Crystal record: Ga5P3Sb2 (Imm2)

The starting structure is that of GaP (F-43m), with 2/5 of the P replaced by Sb in one ordered arrangement.

Our DFT code relaxed the cell in HSE06, with our DFT code's soft PAW datasets, plane waves to 420 eV, Gaussian smearing of 0.1 eV. A copy was also relaxed with r2SCAN (our DFT code) and the machine-learned potential PET-OMat-S.

Computing times, on virtual CPUs of a shared AMD EPYC server
Method | k-points | One run
HSE06 (our DFT code) | 7×7×7 | 1.8 min on 12 CPUs
HSE06 (VASP) | 4×4×4 | not given
r2SCAN (our DFT code) | 7×7×7 | 2.5 min on 1 CPU
r2SCAN+D3(BJ) (our DFT code) | 7×7×7 | 86 s on 1 CPU
r2SCAN-L (VASP) | 7×7×7 | not given
MS-B86bl (VASP) | 7×7×7 | not given
PET-OMat-S | n/a | under 1 s on 1 CPU
One run is the wall time to compute the 10-atom cell from scratch, at fixed geometry with those k-points, plus any analysis of its bands, orbitals and charges, which differs between methods. Semilocal runs correct the energies, forces and stresses of HSE06 (VASP) for a coarse k-mesh, and a single run's time leaves them out.

Spin-orbit coupling is left out of the properties listed below, though the crystal holds Sb. The formation energy's elemental references include orthorhombic P.

data_Ga5P3Sb2
_symmetry_space_group_name_H-M 'Imm2'
_symmetry_Int_Tables_number 44
_cell_length_a 4.051
_cell_length_b 20.337
_cell_length_c 5.7
_cell_angle_alpha 90
_cell_angle_beta 90
_cell_angle_gamma 90
loop_
_atom_site_label
_atom_site_fract_x
_atom_site_fract_y
_atom_site_fract_z
P1 0 0.5 0.2463
P2 0 0.0909 0.2495
Ga1 0 0 0.9826
Ga2 0 0.4092 0.9818
Ga3 0 0.1893 0.0299
Sb1 0 0.3034 0.2494

At 0 K, PBEsol in our DFT code finds no imaginary vibration at the zone centre.

Band gap (eV): HSE06 gives 0.90, r2SCAN gives 0.58
Formation energy (eV/atom): HSE06 gives −0.359, r2SCAN gives −0.356, PET-OMat-S gives −0.260
Volume per atom (Å³): HSE06 gives 23.48, r2SCAN gives 23.36, PET-OMat-S gives 24.18
Bulk modulus (GPa): PET-OMat-S gives 59

In HSE06 the gap is nearly direct; the valence edge is mainly Sb p; the conduction edge is mainly Ga s and P s. PBEsol in our DFT code disagrees on the band gap, giving 0.16 eV. Local-orbital PBEsol in the program GPAW disagrees on the band gap, giving 0.17 eV.